Relaxed structures: LaYGeSe

One point defect at a time was put into LaYGeSe: Se vacancy; Ge-on-Se antisite. The perfect cell has 28 atoms. Its lattice was held, and the atoms relaxed.

LaYGeSe (R3m), relaxed in optB88-vdW (CP2K):
{"group": "R3m", "cell": {"a": 4.264, "c": 21.056}, "sites": [["Ge", "3a", 0, 0, 0.2492], ["La", "3a", 0, 0, 0.0002], ["Se", "3a", 0, 0, 0.7594], ["Y", "3a", 0, 0, 0.5071]]}

A neutral Se vacancy in LaYGeSe (R3m), 28-atom cell, relaxed in r2SCAN (our DFT code):
{"group": "R3", "cell": {"a": 11.285, "c": 21.015}, "sites": [["Ge", "3a", 0, 0, 0.6074], ["Ge", "9b", 0.0488, 0.2372, 0.2732], ["Ge", "9b", 0.1432, 0.7132, 0.6083], ["La", "3a", 0, 0, 0.8587], ["La", "9b", 0.0462, 0.2368, 0.5244], ["La", "9b", 0.1401, 0.7161, 0.859], ["Se", "9b", 0.0476, 0.2387, 0.7648], ["Se", "9b", 0.1428, 0.7155, 0.0984], ["Y", "3a", 0, 0, 0.3489], ["Y", "9b", 0.0492, 0.2468, 0.014], ["Y", "9b", 0.1421, 0.7123, 0.3494]]}

A neutral Se vacancy in LaYGeSe (R3m), 28-atom cell, relaxed in PBEsol (our DFT code):
{"group": "R3", "cell": {"a": 11.103, "c": 20.666}, "sites": [["Ge", "3a", 0, 0, 0.5353], ["Ge", "9b", 0.0466, 0.8104, 0.2012], ["Ge", "9b", 0.1459, 0.4296, 0.5361], ["La", "3a", 0, 0, 0.2864], ["La", "9b", 0.0507, 0.8073, 0.9517], ["La", "9b", 0.1424, 0.4303, 0.2868], ["Se", "9b", 0.0487, 0.8091, 0.7109], ["Se", "9b", 0.1419, 0.4281, 0.0447], ["Y", "3a", 0, 0, 0.7921], ["Y", "9b", 0.0449, 0.8082, 0.4585], ["Y", "9b", 0.135, 0.4185, 0.7947]]}

A neutral Se vacancy in LaYGeSe (R3m), 28-atom cell, relaxed in optB88-vdW (CP2K):
{"group": "R3", "cell": {"a": 11.281, "c": 21.056}, "sites": [["Ge", "3a", 0, 0, 0.4652], ["Ge", "9b", 0.0488, 0.2373, 0.1314], ["Ge", "9b", 0.1431, 0.713, 0.4658], ["La", "3a", 0, 0, 0.7142], ["La", "9b", 0.0457, 0.2366, 0.3805], ["La", "9b", 0.1412, 0.7163, 0.7149], ["Se", "9b", 0.0474, 0.2385, 0.6214], ["Se", "9b", 0.1426, 0.7152, 0.9551], ["Y", "3a", 0, 0, 0.2072], ["Y", "9b", 0.0491, 0.2462, 0.8721], ["Y", "9b", 0.1418, 0.712, 0.2075]]}

A neutral Ge-on-Se antisite in LaYGeSe (R3m), 28-atom cell, relaxed in r2SCAN (our DFT code):
{"group": "R3", "cell": {"a": 11.285, "c": 21.015}, "sites": [["Ge", "3a", 0, 0, 0.0967], ["Ge", "3a", 0, 0, 0.6072], ["Ge", "9b", 0.0467, 0.2384, 0.2744], ["Ge", "9b", 0.1403, 0.7124, 0.6072], ["La", "3a", 0, 0, 0.8584], ["La", "9b", 0.0469, 0.2377, 0.5241], ["La", "9b", 0.1433, 0.7133, 0.8551], ["Se", "9b", 0.0465, 0.2357, 0.765], ["Se", "9b", 0.1437, 0.7129, 0.0981], ["Y", "3a", 0, 0, 0.3494], ["Y", "9b", 0.0474, 0.2392, 0.0184], ["Y", "9b", 0.144, 0.715, 0.3498]]}

A neutral Ge-on-Se antisite in LaYGeSe (R3m), 28-atom cell, relaxed in PBEsol (our DFT code):
{"group": "R3", "cell": {"a": 11.103, "c": 20.666}, "sites": [["Ge", "3a", 0, 0, 0.0461], ["Ge", "3a", 0, 0, 0.5356], ["Ge", "9b", 0.0459, 0.8075, 0.2022], ["Ge", "9b", 0.1423, 0.4285, 0.535], ["La", "3a", 0, 0, 0.2865], ["La", "9b", 0.0469, 0.8094, 0.9554], ["La", "9b", 0.1425, 0.429, 0.2872], ["Se", "9b", 0.0466, 0.8102, 0.7112], ["Se", "9b", 0.1439, 0.4304, 0.0443], ["Y", "3a", 0, 0, 0.7918], ["Y", "9b", 0.0479, 0.8104, 0.4582], ["Y", "9b", 0.1403, 0.4261, 0.7905]]}

A neutral Ge-on-Se antisite in LaYGeSe (R3m), 28-atom cell, relaxed in optB88-vdW (CP2K):
{"group": "R3", "cell": {"a": 11.281, "c": 21.056}, "sites": [["Ge", "3a", 0, 0, 0.465], ["Ge", "3a", 0, 0, 0.9533], ["Ge", "9b", 0.0471, 0.2382, 0.1321], ["Ge", "9b", 0.1408, 0.7127, 0.4651], ["La", "3a", 0, 0, 0.7144], ["La", "9b", 0.047, 0.2378, 0.3802], ["La", "9b", 0.1429, 0.7135, 0.7114], ["Se", "9b", 0.0465, 0.2358, 0.6217], ["Se", "9b", 0.1437, 0.713, 0.9548], ["Y", "3a", 0, 0, 0.2075], ["Y", "9b", 0.0476, 0.2403, 0.876], ["Y", "9b", 0.1438, 0.7147, 0.2079]]}
